Relaxed structures: Sc2CS

In Sc2CS, every Sc atom was replaced by Y or Lu. Each began in the structure of Sc2CS, and the atoms and the lattice relaxed within its symmetry.

Sc2CS (P63/mmc), relaxed in PBEsol (our DFT code):
{"group": "P6_3/mmc", "cell": {"a": 3.41, "c": 11.817}, "sites": [["C", "2a", 0, 0, 0], ["S", "2c", "1/3", "2/3", 0.25], ["Sc", "4f", "1/3", "2/3", 0.6029]]}

Sc2CS (P63/mmc), relaxed in LDA (VASP):
{"group": "P6_3/mmc", "cell": {"a": 3.384, "c": 11.729}, "sites": [["C", "2a", 0, 0, 0], ["S", "2c", "1/3", "2/3", 0.25], ["Sc", "4f", "1/3", "2/3", 0.6032]]}

Sc2CS (P63/mmc), relaxed in mBEEF (VASP):
{"group": "P6_3/mmc", "cell": {"a": 3.464, "c": 11.952}, "sites": [["C", "2a", 0, 0, 0], ["S", "2c", "1/3", "2/3", 0.25], ["Sc", "4f", "1/3", "2/3", 0.6026]]}

Sc2CS (P63/mmc), relaxed in vdW-DF-cx (SIESTA):
{"group": "P6_3/mmc", "cell": {"a": 3.425, "c": 11.874}, "sites": [["C", "2a", 0, 0, 0], ["S", "2c", "1/3", "2/3", 0.25], ["Sc", "4f", "1/3", "2/3", 0.6027]]}

Y2CS (P63/mmc), relaxed in LDA (VASP):
{"group": "P6_3/mmc", "cell": {"a": 3.642, "c": 12.666}, "sites": [["C", "2a", 0, 0, 0], ["S", "2c", "1/3", "2/3", 0.25], ["Y", "4f", "1/3", "2/3", 0.6048]]}

Y2CS (P63/mmc), relaxed in mBEEF (VASP):
{"group": "P6_3/mmc", "cell": {"a": 3.714, "c": 12.922}, "sites": [["C", "2a", 0, 0, 0], ["S", "2c", "1/3", "2/3", 0.25], ["Y", "4f", "1/3", "2/3", 0.6035]]}

Lu2CS (P63/mmc), relaxed in LDA (VASP):
{"group": "P6_3/mmc", "cell": {"a": 3.531, "c": 12.272}, "sites": [["C", "2a", 0, 0, 0], ["Lu", "4f", "1/3", "2/3", 0.6039], ["S", "2c", "1/3", "2/3", 0.25]]}

Lu2CS (P63/mmc), relaxed in r2SCAN (our DFT code):
{"group": "P6_3/mmc", "cell": {"a": 3.596, "c": 12.486}, "sites": [["C", "2a", 0, 0, 0], ["Lu", "4f", "1/3", "2/3", 0.603], ["S", "2c", "1/3", "2/3", 0.25]]}

Lu2CS (P63/mmc), relaxed in mBEEF (VASP):
{"group": "P6_3/mmc", "cell": {"a": 3.595, "c": 12.462}, "sites": [["C", "2a", 0, 0, 0], ["Lu", "4f", "1/3", "2/3", 0.6039], ["S", "2c", "1/3", "2/3", 0.25]]}

Lu2CS (P63/mmc), relaxed in HSE06 (our DFT code):
{"group": "P6_3/mmc", "cell": {"a": 3.611, "c": 12.549}, "sites": [["C", "2a", 0, 0, 0], ["Lu", "4f", "1/3", "2/3", 0.6027], ["S", "2c", "1/3", "2/3", 0.25]]}

Lu2CS (P63/mmc), relaxed in vdW-DF-cx (SIESTA):
{"group": "P6_3/mmc", "cell": {"a": 3.573, "c": 12.416}, "sites": [["C", "2a", 0, 0, 0], ["Lu", "4f", "1/3", "2/3", 0.6036], ["S", "2c", "1/3", "2/3", 0.25]]}

Lu2CS (P63/mmc), held on the lattice of Sc2CS, relaxed in PBEsol (our DFT code):
{"group": "P6_3/mmc", "cell": {"a": 3.41, "c": 11.817}, "sites": [["C", "2a", 0, 0, 0], ["Lu", "4f", "1/3", "2/3", 0.6056], ["S", "2c", "1/3", "2/3", 0.25]]}

Lu2CS (P63/mmc), held on the lattice of Sc2CS, relaxed in LDA (VASP):
{"group": "P6_3/mmc", "cell": {"a": 3.384, "c": 11.73}, "sites": [["C", "2a", 0, 0, 0], ["Lu", "4f", "1/3", "2/3", 0.6058], ["S", "2c", "1/3", "2/3", 0.25]]}

Lu2CS (P63/mmc), held on the lattice of Sc2CS, relaxed in r2SCAN (our DFT code):
{"group": "P6_3/mmc", "cell": {"a": 3.448, "c": 11.925}, "sites": [["C", "2a", 0, 0, 0], ["Lu", "4f", "1/3", "2/3", 0.6048], ["S", "2c", "1/3", "2/3", 0.25]]}

Lu2CS (P63/mmc), held on the lattice of Sc2CS, relaxed in mBEEF (VASP):
{"group": "P6_3/mmc", "cell": {"a": 3.464, "c": 11.953}, "sites": [["C", "2a", 0, 0, 0], ["Lu", "4f", "1/3", "2/3", 0.6055], ["S", "2c", "1/3", "2/3", 0.25]]}

Lu2CS (P63/mmc), held on the lattice of Sc2CS, relaxed in HSE06 (our DFT code):
{"group": "P6_3/mmc", "cell": {"a": 3.439, "c": 11.908}, "sites": [["C", "2a", 0, 0, 0], ["Lu", "4f", "1/3", "2/3", 0.6047], ["S", "2c", "1/3", "2/3", 0.25]]}
